BaIr2B2 (Fddd)

BaIr2B2 was modelled from SrIr2B2 (Fddd) by replacing Sr by Ba.

Method
Our DFT code relaxed the cell in r2SCAN, with our DFT code's soft PAW datasets, plane waves to 500 eV, Gaussian smearing of 0.1 eV. A copy was also relaxed with PBEsol (our DFT code).

Computing times, on virtual CPUs of a shared AMD EPYC server
Method | k-points | One run
r2SCAN (our DFT code) | 7×7×7 | 1.9 min on 1 CPU
PBEsol (our DFT code) | 7×7×7 | 69 s on 1 CPU
rMS-RPBEl (VASP) | 7×7×7 | not given
r2SCAN+SOC (our DFT code) | 7×7×7 | 2.1 min on 2 CPUs
HSE06 (our DFT code) | 7×7×7 | 2.6 min on 8 CPUs
HSE12s (our DFT code) | 7×7×7 | 2.5 min on 8 CPUs
One run is the wall time to compute the 10-atom cell from scratch, at fixed geometry with those k-points, plus any analysis of its bands, orbitals and charges, which differs between methods.

The resistivity is only the part that phonons cause in a perfect, ordered crystal, by the Boltzmann equation with harmonic phonons and no thermal expansion. In tests, half of 74 compounds measured 1.1 to 2 times r2SCAN's value, or 1.2 to 2.1 times PBEsol's, in part from their defects. A quarter measured more, carbides often several times as much, and a few about a third less than was computed. Spin-orbit coupling is left out, and can matter with Ir: in tests with Ta, W, Re, Ir and Pt, leaving it out put the resistivity 4 to 36% low. The mean over directions is the inverse of the mean conductivity, and is near a polycrystal's value.

Properties
Property | Method and value
Formation energy (eV/atom) | r2SCAN gives −0.603, PBEsol gives −0.509
Volume per atom (Å³) | r2SCAN gives 16.10, PBEsol gives 15.76
Resistivity from phonons at 300 K (mean over directions), in μΩ cm | r2SCAN gives 43.5, PBEsol gives 33.8
Bulk modulus (GPa) | PBEsol gives 168

It has no band gap in r2SCAN. It has none in HSE06 or HSE12s either.

Experiment
A sample of this composition has been made, with a cell that fits I4/mmm (Jung, 1979).

Stability
At 0 K, r2SCAN finds no imaginary vibration in a supercell of 80 atoms.

Structure
{"space_group": "Fddd (No. 70, origin choice 1)", "abc_angstrom": [6.22, 9.561, 10.831], "angles": [90, 90, 90], "sites": [["B", "16f", 0, 0.1689, 0], ["Ba", "8b", 0, 0, 0.5], ["Ir", "16g", 0, 0, 0.1319]]}